Computed properties of TiCo5 (P-62m)

This crystal was built from MnCo5 (P-62m) by replacing Mn by Cu, then replacing Cu by Ti.

Method
We optimised the atoms and lattice with plane-wave r2SCAN in our DFT code, keeping the symmetry. For comparison we relaxed it with PBEsol (our DFT code) and the machine-learned potential PET-OMat-S.

Computing times, on virtual CPUs of a shared AMD EPYC server
Method | k-points | One run
r2SCAN (our DFT code) | 11×11×10 | 2.4 min on 1 CPU
PBEsol (our DFT code) | 11×11×10 | 85 s on 1 CPU
r2SCAN (our DFT code, second run) | 11×11×10 | 90 s on 1 CPU
mBEEF (VASP) | 11×11×10 | not given
PET-OMat-S | n/a | under 1 s on 1 CPU
PBEsol+DMFT (w2dynamics) | 16×16×16 | not given
One run is the wall time to compute the 6-atom cell from scratch, at fixed geometry with those k-points, plus any analysis of its bands, orbitals and charges, which differs between methods. DMFT's k-points and times are for primitive cells, which can have fewer atoms, and one run covers its bands and all the iterations of its loop.

r2SCAN tends to overstate a metal's moments. Bulk TiCo5 was computed with parallel spins. At its relaxed geometry under PBEsol, the lower of two antiparallel starts ends about 25 meV per magnetic atom higher, and no other order was tried. That test may not hold for r2SCAN, which finds much larger moments.

Structure
data_TiCo5
_symmetry_space_group_name_H-M 'P-62m'
_symmetry_Int_Tables_number 189
_cell_length_a 4.407
_cell_length_b 4.407
_cell_length_c 4.041
_cell_angle_alpha 90
_cell_angle_beta 90
_cell_angle_gamma 120
loop_
_atom_site_label
_atom_site_fract_x
_atom_site_fract_y
_atom_site_fract_z
Ti1 0 0 0
Co1 0.3333 0.6667 0
Co2 0 0.3571 0.5

Properties
Property | Method and value
Formation energy (eV/atom) | PBEsol gives −0.136, PET-OMat-S gives −0.119
Spin moment per atom (μB) | PBEsol gives 0.81
Volume per atom (Å³) | PBEsol gives 10.91, PET-OMat-S gives 11.37
Bulk modulus (GPa) | PBEsol gives 224, PET-OMat-S gives 167

The hybrid HISS in our DFT code has no result, as its electronic state failed the program's own checks. The hybrid HSE06 in our DFT code has no result, as its electronic state failed the program's own checks. Dynamical mean-field theory (PBEsol+DMFT in w2dynamics; U = 7.3 eV and J = 0.88 eV on Co d; U = 3.7 eV and J = 0.57 eV on Ti d) describes the paramagnet at 600 K. Such results depend on U and J. The paramagnet is a Fermi liquid. It has a mass enhancement of 1.8 and no large unscreened d moment.

Stability
At 0 K, r2SCAN finds no imaginary vibration at the zone centre.